Relaxed structures: CuAlF6

One point defect at a time was put into CuAlF6: Al vacancy; Cu vacancy; H interstitial. The perfect cell has 32 atoms. Its lattice was held, and the atoms relaxed.

CuAlF6 (R-3), spin-polarized, relaxed in BLYP (SIESTA):
{"group": "R-3", "cell": {"a": 4.959, "c": 13.174}, "sites": [["Al", "3b", 0, 0, 0.5], ["Cu", "3a", 0, 0, 0], ["F", "18f", 0.0099, 0.6343, 0.2472]]}

A neutral Al vacancy in CuAlF6 (R-3), 32-atom cell, spin-polarized, relaxed in r2SCAN (VASP):
{"group": "R-3", "cell": {"a": 9.569, "c": 12.802}, "sites": [["Al", "9d", 0, 0.5, 0.5], ["Cu", "3a", 0, 0, 0], ["Cu", "9e", 0, 0.5, 0], ["F", "18f", 0.0026, 0.1868, 0.7525], ["F", "18f", 0.0035, 0.6877, 0.7516], ["F", "18f", 0.0231, 0.852, 0.9144], ["F", "18f", 0.0265, 0.1755, 0.4129]]}

A neutral Al vacancy in CuAlF6 (R-3), 32-atom cell, spin-polarized, relaxed in PBEsol (VASP):
{"group": "R-3", "cell": {"a": 9.654, "c": 12.827}, "sites": [["Al", "9d", 0, 0.5, 0.5], ["Cu", "3a", 0, 0, 0], ["Cu", "9e", 0, 0.5, 0], ["F", "18f", 0.0031, 0.1871, 0.753], ["F", "18f", 0.0042, 0.6883, 0.7517], ["F", "18f", 0.023, 0.8519, 0.9141], ["F", "18f", 0.0296, 0.1761, 0.4131]]}

A neutral Cu vacancy in CuAlF6 (R-3), 32-atom cell, spin-polarized, relaxed in r2SCAN (VASP):
{"group": "R-3", "cell": {"a": 9.569, "c": 12.802}, "sites": [["Al", "3b", 0, 0, 0.5], ["Al", "9d", 0, 0.5, 0.5], ["Cu", "9e", 0, 0.5, 0], ["F", "18f", 0.0001, 0.8177, 0.245], ["F", "18f", 0.0094, 0.6892, 0.7469], ["F", "18f", 0.0123, 0.8355, 0.9091], ["F", "18f", 0.0197, 0.1634, 0.4195]]}

A neutral Cu vacancy in CuAlF6 (R-3), 32-atom cell, spin-polarized, relaxed in PBEsol (VASP):
{"group": "R-3", "cell": {"a": 9.654, "c": 12.827}, "sites": [["Al", "3b", 0, 0, 0.5], ["Al", "9d", 0, 0.5, 0.5], ["Cu", "9e", 0, 0.5, 0], ["F", "18f", 0.0018, 0.8186, 0.2438], ["F", "18f", 0.0111, 0.6893, 0.7445], ["F", "18f", 0.0131, 0.8334, 0.9074], ["F", "18f", 0.0205, 0.1635, 0.4199]]}

A neutral H interstitial in CuAlF6 (R-3), 32-atom cell, spin-polarized, relaxed in r2SCAN (VASP):
{"group": "P-1", "cell": {"a": 6.981, "b": 6.981, "c": 6.981, "alpha": 86.53, "beta": 86.53, "gamma": 86.53}, "sites": [["Al", "2i", 0.0009, 0.7502, 0.2484], ["Al", "2i", 0.494, 0.7375, 0.7541], ["Cu", "2i", 0.0025, 0.2504, 0.2512], ["Cu", "2i", 0.4971, 0.2576, 0.7563], ["F", "2i", 0.062, 0.4934, 0.6862], ["F", "2i", 0.0623, 0.6875, 0.0044], ["F", "2i", 0.0643, 0.1863, 0.5074], ["F", "2i", 0.0685, 0.9939, 0.1878], ["F", "2i", 0.2428, 0.1838, 0.8099], ["F", "2i", 0.2453, 0.687, 0.3069], ["F", "2i", 0.254, 0.8138, 0.6838], ["F", "2i", 0.2604, 0.311, 0.1869], ["F", "2i", 0.4216, 0.5106, 0.8326], ["F", "2i", 0.4402, 0.8279, 0.9865], ["F", "2i", 0.443, 0.3222, 0.4903], ["F", "2i", 0.4455, 0.0141, 0.3477], ["H", "1f", 0.5, 0, 0.5]]}

A neutral H interstitial in CuAlF6 (R-3), 32-atom cell, spin-polarized, relaxed in PBEsol (VASP):
{"group": "P-1", "cell": {"a": 7.025, "b": 7.025, "c": 7.025, "alpha": 86.81, "beta": 86.81, "gamma": 86.81}, "sites": [["Al", "2i", 0.0009, 0.75, 0.2486], ["Al", "2i", 0.4943, 0.7374, 0.7539], ["Cu", "2i", 0.0023, 0.2503, 0.2508], ["Cu", "2i", 0.4972, 0.258, 0.7558], ["F", "2i", 0.0613, 0.4928, 0.6867], ["F", "2i", 0.062, 0.688, 0.0052], ["F", "2i", 0.0632, 0.1871, 0.5078], ["F", "2i", 0.0672, 0.9931, 0.1882], ["F", "2i", 0.2434, 0.1842, 0.8094], ["F", "2i", 0.2459, 0.6871, 0.3069], ["F", "2i", 0.256, 0.813, 0.6849], ["F", "2i", 0.2618, 0.3101, 0.1874], ["F", "2i", 0.4231, 0.5097, 0.8316], ["F", "2i", 0.441, 0.8264, 0.9879], ["F", "2i", 0.4429, 0.3215, 0.4914], ["F", "2i", 0.4466, 0.0131, 0.3469], ["H", "1f", 0.5, 0, 0.5]]}

A neutral H interstitial in CuAlF6 (R-3), 32-atom cell, spin-polarized, relaxed in BLYP (SIESTA):
{"group": "P-1", "cell": {"a": 7.216, "b": 7.216, "c": 7.216, "alpha": 86.82, "beta": 86.82, "gamma": 86.82}, "sites": [["Al", "2i", 0.0011, 0.7502, 0.2483], ["Al", "2i", 0.4936, 0.7369, 0.7526], ["Cu", "2i", 0.0029, 0.2505, 0.251], ["Cu", "2i", 0.4968, 0.2597, 0.7569], ["F", "2i", 0.0618, 0.4915, 0.6851], ["F", "2i", 0.063, 0.6868, 0.0061], ["F", "2i", 0.0644, 0.1859, 0.5092], ["F", "2i", 0.0687, 0.9922, 0.1867], ["F", "2i", 0.2423, 0.1831, 0.8096], ["F", "2i", 0.2452, 0.6864, 0.3069], ["F", "2i", 0.256, 0.8132, 0.684], ["F", "2i", 0.2633, 0.311, 0.1868], ["F", "2i", 0.4217, 0.5115, 0.8345], ["F", "2i", 0.4418, 0.8279, 0.9853], ["F", "2i", 0.4432, 0.3249, 0.4902], ["F", "2i", 0.4472, 0.0151, 0.3499], ["H", "1f", 0.5, 0, 0.5]]}
